Relaxed structures: WNi6Zn

Biaxial strain was applied to WNi6Zn in the (001) plane. Positive strain is tensile. The atoms and the rest of the lattice relaxed, so that the only stress is the imposed one.

WNi6Zn (P4/mmm), relaxed in r2SCAN (our DFT code):
{"group": "P4/mmm", "cell": {"a": 3.574, "c": 7.056}, "sites": [["Ni", "1c", 0.5, 0.5, 0], ["Ni", "1d", 0.5, 0.5, 0.5], ["Ni", "4i", 0, 0.5, 0.2481], ["W", "1a", 0, 0, 0], ["Zn", "1b", 0, 0, 0.5]]}

WNi6Zn (P4/mmm), relaxed in PBEsol (our DFT code):
{"group": "P4/mmm", "cell": {"a": 3.565, "c": 7.044}, "sites": [["Ni", "1c", 0.5, 0.5, 0], ["Ni", "1d", 0.5, 0.5, 0.5], ["Ni", "4i", 0, 0.5, 0.2481], ["W", "1a", 0, 0, 0], ["Zn", "1b", 0, 0, 0.5]]}

WNi6Zn (P4/mmm), relaxed in LDA (VASP):
{"group": "P4/mmm", "cell": {"a": 3.534, "c": 6.98}, "sites": [["Ni", "1c", 0.5, 0.5, 0], ["Ni", "1d", 0.5, 0.5, 0.5], ["Ni", "4i", 0, 0.5, 0.2492], ["W", "1a", 0, 0, 0], ["Zn", "1b", 0, 0, 0.5]]}

WNi6Zn (P4/mmm), relaxed in r2SCAN+rVV10 (our DFT code):
{"group": "P4/mmm", "cell": {"a": 3.563, "c": 7.03}, "sites": [["Ni", "1c", 0.5, 0.5, 0], ["Ni", "1d", 0.5, 0.5, 0.5], ["Ni", "4i", 0, 0.5, 0.2486], ["W", "1a", 0, 0, 0], ["Zn", "1b", 0, 0, 0.5]]}

WNi6Zn (P4/mmm), relaxed in HSE06 (our DFT code):
{"group": "P4/mmm", "cell": {"a": 3.571, "c": 7.081}, "sites": [["Ni", "1c", 0.5, 0.5, 0], ["Ni", "1d", 0.5, 0.5, 0.5], ["Ni", "4i", 0, 0.5, 0.2449], ["W", "1a", 0, 0, 0], ["Zn", "1b", 0, 0, 0.5]]}

WNi6Zn (P4/mmm), -1% biaxial strain in the (001) plane, relaxed in r2SCAN (our DFT code):
{"group": "P4/mmm", "cell": {"a": 3.539, "c": 7.135}, "sites": [["Ni", "1c", 0.5, 0.5, 0], ["Ni", "1d", 0.5, 0.5, 0.5], ["Ni", "4i", 0, 0.5, 0.2481], ["W", "1a", 0, 0, 0], ["Zn", "1b", 0, 0, 0.5]]}

WNi6Zn (P4/mmm), -1% biaxial strain in the (001) plane, relaxed in PBEsol (our DFT code):
{"group": "P4/mmm", "cell": {"a": 3.529, "c": 7.123}, "sites": [["Ni", "1c", 0.5, 0.5, 0], ["Ni", "1d", 0.5, 0.5, 0.5], ["Ni", "4i", 0, 0.5, 0.2481], ["W", "1a", 0, 0, 0], ["Zn", "1b", 0, 0, 0.5]]}

WNi6Zn (P4/mmm), -1% biaxial strain in the (001) plane, relaxed in HSE06 (our DFT code):
{"group": "P4/mmm", "cell": {"a": 3.536, "c": 7.158}, "sites": [["Ni", "1c", 0.5, 0.5, 0], ["Ni", "1d", 0.5, 0.5, 0.5], ["Ni", "4i", 0, 0.5, 0.2451], ["W", "1a", 0, 0, 0], ["Zn", "1b", 0, 0, 0.5]]}

WNi6Zn (P4/mmm), +1% biaxial strain in the (001) plane, relaxed in r2SCAN (our DFT code):
{"group": "P4/mmm", "cell": {"a": 3.61, "c": 6.973}, "sites": [["Ni", "1c", 0.5, 0.5, 0], ["Ni", "1d", 0.5, 0.5, 0.5], ["Ni", "4i", 0, 0.5, 0.2481], ["W", "1a", 0, 0, 0], ["Zn", "1b", 0, 0, 0.5]]}

WNi6Zn (P4/mmm), +1% biaxial strain in the (001) plane, relaxed in PBEsol (our DFT code):
{"group": "P4/mmm", "cell": {"a": 3.6, "c": 6.963}, "sites": [["Ni", "1c", 0.5, 0.5, 0], ["Ni", "1d", 0.5, 0.5, 0.5], ["Ni", "4i", 0, 0.5, 0.2482], ["W", "1a", 0, 0, 0], ["Zn", "1b", 0, 0, 0.5]]}

WNi6Zn (P4/mmm), +1% biaxial strain in the (001) plane, relaxed in HSE06 (our DFT code):
{"group": "P4/mmm", "cell": {"a": 3.607, "c": 7.004}, "sites": [["Ni", "1c", 0.5, 0.5, 0], ["Ni", "1d", 0.5, 0.5, 0.5], ["Ni", "4i", 0, 0.5, 0.2448], ["W", "1a", 0, 0, 0], ["Zn", "1b", 0, 0, 0.5]]}

WNi6Zn (P4/mmm), +2% biaxial strain in the (001) plane, relaxed in r2SCAN (our DFT code):
{"group": "P4/mmm", "cell": {"a": 3.646, "c": 6.89}, "sites": [["Ni", "1c", 0.5, 0.5, 0], ["Ni", "1d", 0.5, 0.5, 0.5], ["Ni", "4i", 0, 0.5, 0.2482], ["W", "1a", 0, 0, 0], ["Zn", "1b", 0, 0, 0.5]]}

WNi6Zn (P4/mmm), +2% biaxial strain in the (001) plane, relaxed in PBEsol (our DFT code):
{"group": "P4/mmm", "cell": {"a": 3.636, "c": 6.88}, "sites": [["Ni", "1c", 0.5, 0.5, 0], ["Ni", "1d", 0.5, 0.5, 0.5], ["Ni", "4i", 0, 0.5, 0.2483], ["W", "1a", 0, 0, 0], ["Zn", "1b", 0, 0, 0.5]]}

WNi6Zn (P4/mmm), +2% biaxial strain in the (001) plane, relaxed in LDA (VASP):
{"group": "P4/mmm", "cell": {"a": 3.604, "c": 6.814}, "sites": [["Ni", "1c", 0.5, 0.5, 0], ["Ni", "1d", 0.5, 0.5, 0.5], ["Ni", "4i", 0, 0.5, 0.2493], ["W", "1a", 0, 0, 0], ["Zn", "1b", 0, 0, 0.5]]}

WNi6Zn (P4/mmm), +2% biaxial strain in the (001) plane, relaxed in TM (VASP):
{"group": "P4/mmm", "cell": {"a": 3.643, "c": 6.865}, "sites": [["Ni", "1c", 0.5, 0.5, 0], ["Ni", "1d", 0.5, 0.5, 0.5], ["Ni", "4i", 0, 0.5, 0.25], ["W", "1a", 0, 0, 0], ["Zn", "1b", 0, 0, 0.5]]}

WNi6Zn (P4/mmm), +2% biaxial strain in the (001) plane, relaxed in r2SCAN+rVV10 (our DFT code):
{"group": "P4/mmm", "cell": {"a": 3.634, "c": 6.863}, "sites": [["Ni", "1c", 0.5, 0.5, 0], ["Ni", "1d", 0.5, 0.5, 0.5], ["Ni", "4i", 0, 0.5, 0.2488], ["W", "1a", 0, 0, 0], ["Zn", "1b", 0, 0, 0.5]]}

WNi6Zn (P4/mmm), +2% biaxial strain in the (001) plane, relaxed in HSE06 (our DFT code):
{"group": "P4/mmm", "cell": {"a": 3.643, "c": 6.923}, "sites": [["Ni", "1c", 0.5, 0.5, 0], ["Ni", "1d", 0.5, 0.5, 0.5], ["Ni", "4i", 0, 0.5, 0.2447], ["W", "1a", 0, 0, 0], ["Zn", "1b", 0, 0, 0.5]]}

WNi6Zn (P4/mmm), +2% biaxial strain in the (001) plane, other dimensions held, relaxed in r2SCAN (our DFT code):
{"group": "P4/mmm", "cell": {"a": 3.646, "c": 7.056}, "sites": [["Ni", "1c", 0.5, 0.5, 0], ["Ni", "1d", 0.5, 0.5, 0.5], ["Ni", "4i", 0, 0.5, 0.2464], ["W", "1a", 0, 0, 0], ["Zn", "1b", 0, 0, 0.5]]}

WNi6Zn (P4/mmm), +2% biaxial strain in the (001) plane, other dimensions held, relaxed in PBEsol (our DFT code):
{"group": "P4/mmm", "cell": {"a": 3.636, "c": 7.044}, "sites": [["Ni", "1c", 0.5, 0.5, 0], ["Ni", "1d", 0.5, 0.5, 0.5], ["Ni", "4i", 0, 0.5, 0.2465], ["W", "1a", 0, 0, 0], ["Zn", "1b", 0, 0, 0.5]]}

WNi6Zn (P4/mmm), +2% biaxial strain in the (001) plane, other dimensions held, relaxed in HSE06 (our DFT code):
{"group": "P4/mmm", "cell": {"a": 3.643, "c": 7.081}, "sites": [["Ni", "1c", 0.5, 0.5, 0], ["Ni", "1d", 0.5, 0.5, 0.5], ["Ni", "4i", 0, 0.5, 0.2428], ["W", "1a", 0, 0, 0], ["Zn", "1b", 0, 0, 0.5]]}
